Relaxed structures: GeSi2C2Sn

Films of GeSi2C2Sn with (11-20) faces were cut to different thicknesses. Each has the bulk's composition, and bare surfaces. Indices refer to the conventional cell of the ordered crystal (P3m1). The in-plane lattice was held at the bulk's, and all atoms relaxed.

GeSi2C2Sn (P3m1), relaxed in PBE (GPAW):
{"group": "P3m1", "cell": {"a": 3.526, "c": 8.829}, "sites": [["C", "1b", "1/3", "2/3", 0.0167], ["C", "1c", "2/3", "1/3", 0.2924], ["Ge", "1a", 0, 0, 0.6794], ["Si", "1b", "1/3", "2/3", 0.8005], ["Si", "1c", "2/3", "1/3", 0.0803], ["Sn", "1a", 0, 0, 0.3808]]}

The (11-20) surface of GeSi2C2Sn (P3m1), 3.5 Å film, relaxed in PBE (GPAW):
12
Lattice="8.8296 0 0 0 6.1069 0 0 0 14.7645" pbc="T T F"
Ge 2.864 4.625 5.784
C 6.292 1.141 6.64
Sn 5.195 5.465 6.904
Si 8 1.262 7.185
C 0.071 2.831 7.184
Si 1.859 2.998 7.369
Si 1.859 6.051 7.395
Si 8 4.315 7.58
C 0.071 5.884 7.581
Sn 5.195 2.411 7.86
C 6.292 4.194 8.124
Ge 2.864 1.571 8.98

The (11-20) surface of GeSi2C2Sn (P3m1), 5.3 Å film, relaxed in PBE (GPAW):
18
Lattice="8.8296 0 0 0 6.1069 0 0 0 16.529" pbc="T T F"
Ge 2.552 5.369 5.814
C 6.385 0.994 6.424
Sn 5.281 5.253 6.493
Si 8.096 1.095 6.946
Si 1.844 3.294 6.899
C 0.057 2.779 7.432
Ge 3.001 1.702 8.264
Sn 5.599 1.978 8.264
C 6.08 4.113 8.264
Si 7.927 4.198 8.264
Si 1.857 5.582 8.264
C 8.779 5.93 8.264
C 0.057 2.779 9.097
Si 8.096 1.095 9.583
Si 1.844 3.294 9.63
Sn 5.281 5.253 10.036
C 6.385 0.994 10.105
Ge 2.552 5.369 10.715

The (11-20) surface of GeSi2C2Sn (P3m1), 7.1 Å film, relaxed in PBE (GPAW):
24
Lattice="8.8296 0 0 0 6.1069 0 0 0 18.2935" pbc="T T F"
Ge 2.628 5.289 5.671
C 6.374 1.021 6.535
Sn 5.312 5.283 6.628
Si 1.737 3.265 6.674
C 0.002 2.865 7.027
Si 8.068 1.172 7.116
Si 1.857 5.795 8.058
Ge 2.846 1.856 8.21
Sn 5.457 2.078 8.184
C 6.228 4.107 8.241
Si 8.101 4.069 8.235
C 8.783 5.949 8.236
Si 8.101 1.016 10.058
C 6.228 1.053 10.052
C 8.783 2.896 10.057
Ge 2.846 4.909 10.084
Sn 5.457 5.131 10.11
Si 1.857 2.741 10.236
Si 8.068 4.225 11.177
C 0.002 5.919 11.267
Si 1.737 0.212 11.62
Sn 5.312 2.229 11.666
C 6.374 4.074 11.759
Ge 2.628 2.236 12.623
